Relaxed structures: Fe2CoNi5

Biaxial strain was applied to Fe2CoNi5 in the (100) plane. Positive strain is tensile. The atoms and the rest of the lattice relaxed, so that the only stress is the imposed one.

Fe2CoNi5 (Pmmm), -0.8% biaxial strain in the (100) plane, spin-polarized, relaxed in PBEsol:
{"group": "Pmmm", "cell": {"a": 3.496, "b": 3.501, "c": 6.877}, "sites": [["Co", "1e", 0, 0.5, 0], ["Fe", "2q", 0, 0, 0.2477], ["Ni", "1b", 0.5, 0, 0], ["Ni", "1d", 0.5, 0, 0.5], ["Ni", "1g", 0, 0.5, 0.5], ["Ni", "2t", 0.5, 0.5, 0.2494]]}

Fe2CoNi5 (Pmmm), -1.6% biaxial strain in the (100) plane, spin-polarized, relaxed in PBEsol:
{"group": "Pmmm", "cell": {"a": 3.467, "b": 3.533, "c": 6.822}, "sites": [["Co", "1e", 0, 0.5, 0], ["Fe", "2q", 0, 0, 0.2477], ["Ni", "1b", 0.5, 0, 0], ["Ni", "1d", 0.5, 0, 0.5], ["Ni", "1g", 0, 0.5, 0.5], ["Ni", "2t", 0.5, 0.5, 0.2493]]}

Fe2CoNi5 (Pmmm), -2.4% biaxial strain in the (100) plane, spin-polarized, relaxed in PBEsol:
{"group": "Pmmm", "cell": {"a": 3.439, "b": 3.564, "c": 6.766}, "sites": [["Co", "1e", 0, 0.5, 0], ["Fe", "2q", 0, 0, 0.2477], ["Ni", "1b", 0.5, 0, 0], ["Ni", "1d", 0.5, 0, 0.5], ["Ni", "1g", 0, 0.5, 0.5], ["Ni", "2t", 0.5, 0.5, 0.2492]]}

Fe2CoNi5 (Pmmm), -2.4% biaxial strain in the (100) plane, other dimensions held, spin-polarized, relaxed in PBEsol:
{"group": "Pmmm", "cell": {"a": 3.439, "b": 3.47, "c": 6.766}, "sites": [["Co", "1e", 0, 0.5, 0], ["Fe", "2q", 0, 0, 0.2479], ["Ni", "1b", 0.5, 0, 0], ["Ni", "1d", 0.5, 0, 0.5], ["Ni", "1g", 0, 0.5, 0.5], ["Ni", "2t", 0.5, 0.5, 0.2495]]}
